Relaxed structures: HfV2Ta6C6

Biaxial strain was applied to HfV2Ta6C6 in the (010) plane. Positive strain is tensile. Indices refer to the conventional cell of the ordered crystal (Immm). The atoms and the rest of the lattice relaxed, so that the only stress is the imposed one.

HfV2Ta6C6 (Immm), -1.2% biaxial strain in the (010) plane, relaxed in r2SCAN (VASP):
{"group": "Immm", "cell": {"a": 4.379, "b": 9.193, "c": 9.258}, "sites": [["C", "4i", 0, 0, 0.1601], ["C", "8l", 0, 0.3284, 0.1661], ["Hf", "2d", 0, 0.5, 0], ["Ta", "4j", 0, 0.5, 0.3316], ["Ta", "8l", 0, 0.1677, 0.323], ["V", "4g", 0, 0.1631, 0]]}

HfV2Ta6C6 (Immm), -1.2% biaxial strain in the (010) plane, relaxed in PBEsol (VASP):
{"group": "Immm", "cell": {"a": 4.355, "b": 9.133, "c": 9.201}, "sites": [["C", "4i", 0, 0, 0.1596], ["C", "8l", 0, 0.3282, 0.1658], ["Hf", "2d", 0, 0.5, 0], ["Ta", "4j", 0, 0.5, 0.3314], ["Ta", "8l", 0, 0.1674, 0.3236], ["V", "4g", 0, 0.1638, 0]]}

HfV2Ta6C6 (Immm), -2.4% biaxial strain in the (010) plane, relaxed in r2SCAN (VASP):
{"group": "Immm", "cell": {"a": 4.326, "b": 9.081, "c": 9.349}, "sites": [["C", "4i", 0, 0, 0.1595], ["C", "8l", 0, 0.3283, 0.1653], ["Hf", "2d", 0, 0.5, 0], ["Ta", "4j", 0, 0.5, 0.3318], ["Ta", "8l", 0, 0.1679, 0.3234], ["V", "4g", 0, 0.1629, 0]]}

HfV2Ta6C6 (Immm), -2.4% biaxial strain in the (010) plane, relaxed in PBEsol (VASP):
{"group": "Immm", "cell": {"a": 4.302, "b": 9.022, "c": 9.289}, "sites": [["C", "4j", 0, 0.5, 0.1591], ["C", "8l", 0, 0.1718, 0.1651], ["Hf", "2a", 0, 0, 0], ["Ta", "4i", 0, 0, 0.3315], ["Ta", "8l", 0, 0.3324, 0.324], ["V", "4g", 0, 0.3365, 0]]}

HfV2Ta6C6 (Immm), -3.6% biaxial strain in the (010) plane, relaxed in r2SCAN (VASP):
{"group": "Immm", "cell": {"a": 4.273, "b": 8.97, "c": 9.437}, "sites": [["C", "4i", 0, 0, 0.1589], ["C", "8l", 0, 0.3282, 0.1646], ["Hf", "2d", 0, 0.5, 0], ["Ta", "4j", 0, 0.5, 0.3319], ["Ta", "8l", 0, 0.1681, 0.3239], ["V", "4g", 0, 0.1626, 0]]}

HfV2Ta6C6 (Immm), -3.6% biaxial strain in the (010) plane, relaxed in PBEsol (VASP):
{"group": "Immm", "cell": {"a": 4.249, "b": 8.911, "c": 9.377}, "sites": [["C", "4j", 0, 0.5, 0.1586], ["C", "8l", 0, 0.172, 0.1645], ["Hf", "2a", 0, 0, 0], ["Ta", "4i", 0, 0, 0.3316], ["Ta", "8l", 0, 0.3322, 0.3244], ["V", "4g", 0, 0.3368, 0]]}

HfV2Ta6C6 (Immm), -3.6% biaxial strain in the (010) plane, other dimensions held, relaxed in r2SCAN (VASP):
{"group": "Immm", "cell": {"a": 4.273, "b": 8.97, "c": 9.162}, "sites": [["C", "4i", 0, 0, 0.16], ["C", "8l", 0, 0.328, 0.1657], ["Hf", "2d", 0, 0.5, 0], ["Ta", "4j", 0, 0.5, 0.3339], ["Ta", "8l", 0, 0.1682, 0.3264], ["V", "4g", 0, 0.1636, 0]]}

HfV2Ta6C6 (Immm), -3.6% biaxial strain in the (010) plane, other dimensions held, relaxed in PBEsol (VASP):
{"group": "Immm", "cell": {"a": 4.249, "b": 8.911, "c": 9.107}, "sites": [["C", "4j", 0, 0.5, 0.1596], ["C", "8l", 0, 0.1722, 0.1655], ["Hf", "2a", 0, 0, 0], ["Ta", "4i", 0, 0, 0.3338], ["Ta", "8l", 0, 0.3321, 0.327], ["V", "4g", 0, 0.336, 0]]}
